Relaxed structures: SrTiO3

Biaxial strain was applied to SrTiO3 in the (001) plane. Positive strain is tensile. The atoms and the rest of the lattice relaxed, so that the only stress is the imposed one.

SrTiO3 (Pm-3m), -1.5% biaxial strain in the (001) plane, relaxed in PBE (VASP):
{"group": "P4/mmm", "cell": {"a": 3.882, "c": 3.98}, "sites": [["O", "1b", 0, 0, 0.5], ["O", "2f", 0, 0.5, 0], ["Sr", "1d", 0.5, 0.5, 0.5], ["Ti", "1a", 0, 0, 0]]}

SrTiO3 (Pm-3m), -3% biaxial strain in the (001) plane, relaxed in PBE (VASP):
{"group": "P4/mmm", "cell": {"a": 3.823, "c": 4.023}, "sites": [["O", "1b", 0, 0, 0.5], ["O", "2f", 0, 0.5, 0], ["Sr", "1d", 0.5, 0.5, 0.5], ["Ti", "1a", 0, 0, 0]]}

SrTiO3 (Pm-3m), -4.5% biaxial strain in the (001) plane, relaxed in PBE (VASP):
{"group": "P4/mmm", "cell": {"a": 3.764, "c": 4.069}, "sites": [["O", "1b", 0, 0, 0.5], ["O", "2f", 0, 0.5, 0], ["Sr", "1d", 0.5, 0.5, 0.5], ["Ti", "1a", 0, 0, 0]]}

SrTiO3 (Pm-3m), -4.5% biaxial strain in the (001) plane, other dimensions held, relaxed in PBE (VASP):
{"group": "P4/mmm", "cell": {"a": 3.764, "c": 3.941}, "sites": [["O", "1b", 0, 0, 0.5], ["O", "2f", 0, 0.5, 0], ["Sr", "1d", 0.5, 0.5, 0.5], ["Ti", "1a", 0, 0, 0]]}
